Rb2MgI2Cl2 (I4/mmm)

Rb2MgI2Cl2 was derived from Cs2MgI4 (I4/mmm) by replacing Cs by Rb, then replacing 50% of the I by Cl in an ordered pattern.

Our DFT code relaxed the cell in r2SCAN, with our DFT code's soft PAW datasets, plane waves to 500 eV, Gaussian smearing of 0.02 eV. A copy was also relaxed with PBEsol (our DFT code) and the machine-learned potential MACE-MPA-0.

Computing times, on virtual CPUs of a shared AMD EPYC server
Method | k-points | One run
r2SCAN (our DFT code) | 4×4×4 | 32 s on 1 CPU
PBEsol (our DFT code) | 4×4×4 | 20 s on 1 CPU
r2SCAN+D3(BJ)-ATM (our DFT code) | 4×4×4 | 17 s on 1 CPU
HSE12 (VASP) | 3×3×3 | not given
HSE06 (our DFT code) | 3×3×3 | 42 s on 1 CPU
HSE06+BSE (VASP) | 5×5×5 | not given
MACE-MPA-0 | n/a | under 1 s on 1 CPU
One run is the wall time to compute the 7-atom cell from scratch, at fixed geometry with those k-points, plus any analysis of its bands, orbitals and charges, which differs between methods. The time of a method with +BSE in its name includes its semilocal bands and screening, but not the run whose gap it borrows.

A machine-learned potential finds that this structure, once disturbed, distorts and gains at least 62 meV per atom. Spin-orbit coupling is left out of the properties listed below, though the crystal holds I. The formation energy's elemental references include the I2 molecule.

data_Rb2MgI2Cl2
_symmetry_space_group_name_H-M 'I4/mmm'
_symmetry_Int_Tables_number 139
_cell_length_a 5.945
_cell_length_b 5.945
_cell_length_c 15.769
_cell_angle_alpha 90
_cell_angle_beta 90
_cell_angle_gamma 90
loop_
_atom_site_label
_atom_site_fract_x
_atom_site_fract_y
_atom_site_fract_z
Mg1 0 0 0
I1 0 0.5 0
Cl1 0 0 0.1532
Rb1 0 0 0.3548

Mg has 2 Cl at 2.42 and 4 I at 2.97 Å.

Property | r2SCAN | PBEsol | MACE-MPA-0
Band gap (eV) | 4.10 | 3.43 | n/a
Formation energy (eV/atom) | −1.855 | −1.667 | −1.680
Volume per atom (Å³) | 39.81 | 38.43 | 41.81
Bulk modulus (GPa) | n/a | 15 | 13
Harmonic-mean electron mass (m_e) | 0.385 | 0.364 | n/a
Harmonic-mean hole mass (m_e) | 1.03 | 0.96 | n/a

In r2SCAN the gap is indirect; the valence edge is mainly I p. AK13 in the program VASP disagrees on the harmonic-mean electron mass, giving 0.727 m_e. Excitons were added by the Bethe-Salpeter equation (HSE06+BSE, in VASP), on PBEsol bands moved rigidly to the gap of HSE06. In tests, such excitons' binding energies lay up to 35% above those of published calculations. The ions are held still. In a polar crystal their screening weakens the real binding, at times severalfold if it is well under 1 eV. The equation's k-mesh and limited bands can put its refractive index 5% off, or 10% near the absorption edge. HSE06's gap is often 1 to 3 eV too narrow in a wide-gap crystal, and about 1 eV in a thin film, which puts the excitons too low by as much, and an index up to 15% too high. In HSE06+BSE, the lowest direct exciton's binding energy is 0.81 eV, the lowest bright exciton's energy is 3.92 eV and the mean refractive index at 589 nm is 1.89. The binding energy counts from the smallest direct gap, and that exciton is bright.

At 0 K, r2SCAN finds a vibration that is very soft or unstable.